Relaxed structures: Cd2Zn3O5

In Cd2Zn3O5, one Cd atom in 8 was replaced by In or Hg. All runs used one cell of 40 atoms, in which the atoms and the lattice relaxed.

Cd2Zn3O5 (R-3m), relaxed in r2SCAN+D4:
{"group": "R-3m", "cell": {"a": 3.119, "c": 38.743}, "sites": [["Cd", "6c", 0, 0, 0.0987], ["O", "3a", 0, 0, 0], ["O", "6c", 0, 0, 0.1968], ["O", "6c", 0, 0, 0.3943], ["Zn", "3b", 0, 0, 0.5], ["Zn", "6c", 0, 0, 0.3025]]}

In substituting for Cd in Cd2Zn3O5 (R-3m), 1 in 8, relaxed in r2SCAN:
{"group": "R3m", "cell": {"a": 6.29, "c": 38.799}, "sites": [["Cd", "3a", 0, 0, 0.4012], ["Cd", "9b", 0.0002, 0.5001, 0.4014], ["Cd", "9b", 0.1667, 0.3334, 0.932], ["In", "3a", 0, 0, 0.5987], ["O", "3a", 0, 0, 0.1061], ["O", "3a", 0, 0, 0.3032], ["O", "3a", 0, 0, 0.5005], ["O", "3a", 0, 0, 0.6965], ["O", "3a", 0, 0, 0.894], ["O", "9b", 0.0031, 0.5015, 0.6959], ["O", "9b", 0.0144, 0.5072, 0.3011], ["O", "9b", 0.1668, 0.3337, 0.4395], ["O", "9b", 0.1684, 0.3367, 0.8343], ["O", "9b", 0.1737, 0.3474, 0.2295], ["Zn", "3a", 0, 0, 0.0008], ["Zn", "3a", 0, 0, 0.1966], ["Zn", "3a", 0, 0, 0.8021], ["Zn", "9b", 0.002, 0.501, 0.0003], ["Zn", "9b", 0.1671, 0.3342, 0.1356], ["Zn", "9b", 0.1678, 0.3355, 0.5304]]}

In substituting for Cd in Cd2Zn3O5 (R-3m), 1 in 8, relaxed in PBEsol:
{"group": "R3m", "cell": {"a": 6.277, "c": 38.728}, "sites": [["Cd", "3a", 0, 0, 0.5987], ["Cd", "9b", 0, 0.5, 0.4013], ["Cd", "9b", 0.1668, 0.3335, 0.932], ["In", "3a", 0, 0, 0.4013], ["O", "3a", 0, 0, 0.106], ["O", "3a", 0, 0, 0.3035], ["O", "3a", 0, 0, 0.4996], ["O", "3a", 0, 0, 0.6967], ["O", "3a", 0, 0, 0.8939], ["O", "9b", 0.0003, 0.5002, 0.8938], ["O", "9b", 0.0034, 0.5017, 0.4991], ["O", "9b", 0.0134, 0.5067, 0.104], ["O", "9b", 0.1682, 0.3364, 0.6375], ["O", "9b", 0.1735, 0.347, 0.032], ["Zn", "3a", 0, 0, 0.1979], ["Zn", "3a", 0, 0, 0.8033], ["Zn", "3a", 0, 0, 0.9993], ["Zn", "9b", 0.0008, 0.5004, 0.1977], ["Zn", "9b", 0.0022, 0.5011, 0.803], ["Zn", "9b", 0.1677, 0.3354, 0.3329]]}

In substituting for Cd in Cd2Zn3O5 (R-3m), 1 in 8, relaxed in r2SCAN+D4:
{"group": "R3m", "cell": {"a": 6.271, "c": 38.689}, "sites": [["Cd", "3a", 0, 0, 0.0988], ["Cd", "9b", 0, 0.5, 0.9013], ["Cd", "9b", 0.1668, 0.3335, 0.432], ["In", "3a", 0, 0, 0.9014], ["O", "3a", 0, 0, 0.1968], ["O", "3a", 0, 0, 0.3939], ["O", "3a", 0, 0, 0.606], ["O", "3a", 0, 0, 0.8035], ["O", "3a", 0, 0, 0.9995], ["O", "9b", 0.0003, 0.5002, 0.3938], ["O", "9b", 0.0034, 0.5017, 0.999], ["O", "9b", 0.0139, 0.5069, 0.6039], ["O", "9b", 0.1682, 0.3364, 0.1375], ["O", "9b", 0.1738, 0.3475, 0.5322], ["Zn", "3a", 0, 0, 0.3033], ["Zn", "3a", 0, 0, 0.4993], ["Zn", "3a", 0, 0, 0.6978], ["Zn", "9b", 0.0008, 0.5004, 0.6977], ["Zn", "9b", 0.0022, 0.5011, 0.303], ["Zn", "9b", 0.1677, 0.3353, 0.833]]}

Hg substituting for Cd in Cd2Zn3O5 (R-3m), 1 in 8, relaxed in r2SCAN:
{"group": "R3m", "cell": {"a": 6.261, "c": 39.026}, "sites": [["Cd", "3a", 0, 0, 0.5985], ["Cd", "9b", 0, 0.5, 0.4013], ["Cd", "9b", 0.1668, 0.3335, 0.9319], ["Hg", "3a", 0, 0, 0.4013], ["O", "3a", 0, 0, 0.1053], ["O", "3a", 0, 0, 0.3029], ["O", "3a", 0, 0, 0.5003], ["O", "3a", 0, 0, 0.6972], ["O", "3a", 0, 0, 0.8943], ["O", "9b", 0, 0.5, 0.8943], ["O", "9b", 0.0013, 0.5007, 0.3028], ["O", "9b", 0.0059, 0.503, 0.6956], ["O", "9b", 0.1674, 0.3348, 0.8337], ["O", "9b", 0.1696, 0.3392, 0.4403], ["Zn", "3a", 0, 0, 0.1977], ["Zn", "3a", 0, 0, 0.8033], ["Zn", "3a", 0, 0, 0.9992], ["Zn", "9b", 0.0003, 0.5001, 0.8028], ["Zn", "9b", 0.0005, 0.5002, 0.1977], ["Zn", "9b", 0.1668, 0.3335, 0.333]]}

Hg substituting for Cd in Cd2Zn3O5 (R-3m), 1 in 8, relaxed in PBEsol:
{"group": "R3m", "cell": {"a": 6.247, "c": 38.976}, "sites": [["Cd", "3a", 0, 0, 0.9015], ["Cd", "9b", 0.0002, 0.5001, 0.9014], ["Cd", "9b", 0.1667, 0.3334, 0.4321], ["Hg", "3a", 0, 0, 0.0987], ["O", "3a", 0, 0, 0.197], ["O", "3a", 0, 0, 0.3946], ["O", "3a", 0, 0, 0.6058], ["O", "3a", 0, 0, 0.8028], ["O", "3a", 0, 0, 0.9997], ["O", "9b", 0.0014, 0.5007, 0.9996], ["O", "9b", 0.0059, 0.5029, 0.3929], ["O", "9b", 0.1667, 0.3334, 0.9391], ["O", "9b", 0.1673, 0.3346, 0.5305], ["O", "9b", 0.1696, 0.3392, 0.1378], ["Zn", "3a", 0, 0, 0.3023], ["Zn", "3a", 0, 0, 0.5009], ["Zn", "3a", 0, 0, 0.6966], ["Zn", "9b", 0.0002, 0.5001, 0.5003], ["Zn", "9b", 0.1668, 0.3336, 0.0305], ["Zn", "9b", 0.1669, 0.3339, 0.6357]]}

Hg substituting for Cd in Cd2Zn3O5 (R-3m), 1 in 8, relaxed in r2SCAN+D4:
{"group": "R3m", "cell": {"a": 6.241, "c": 38.92}, "sites": [["Cd", "3a", 0, 0, 0.9015], ["Cd", "9b", 0.0002, 0.5001, 0.9014], ["Cd", "9b", 0.1667, 0.3334, 0.4321], ["Hg", "3a", 0, 0, 0.0987], ["O", "3a", 0, 0, 0.1971], ["O", "3a", 0, 0, 0.3946], ["O", "3a", 0, 0, 0.6058], ["O", "3a", 0, 0, 0.8028], ["O", "3a", 0, 0, 0.9997], ["O", "9b", 0.0014, 0.5007, 0.9996], ["O", "9b", 0.0059, 0.503, 0.393], ["O", "9b", 0.1667, 0.3334, 0.939], ["O", "9b", 0.1673, 0.3346, 0.5306], ["O", "9b", 0.1697, 0.3393, 0.1377], ["Zn", "3a", 0, 0, 0.3023], ["Zn", "3a", 0, 0, 0.5008], ["Zn", "3a", 0, 0, 0.6966], ["Zn", "9b", 0.0002, 0.5001, 0.5003], ["Zn", "9b", 0.1668, 0.3336, 0.0305], ["Zn", "9b", 0.1669, 0.3338, 0.6357]]}
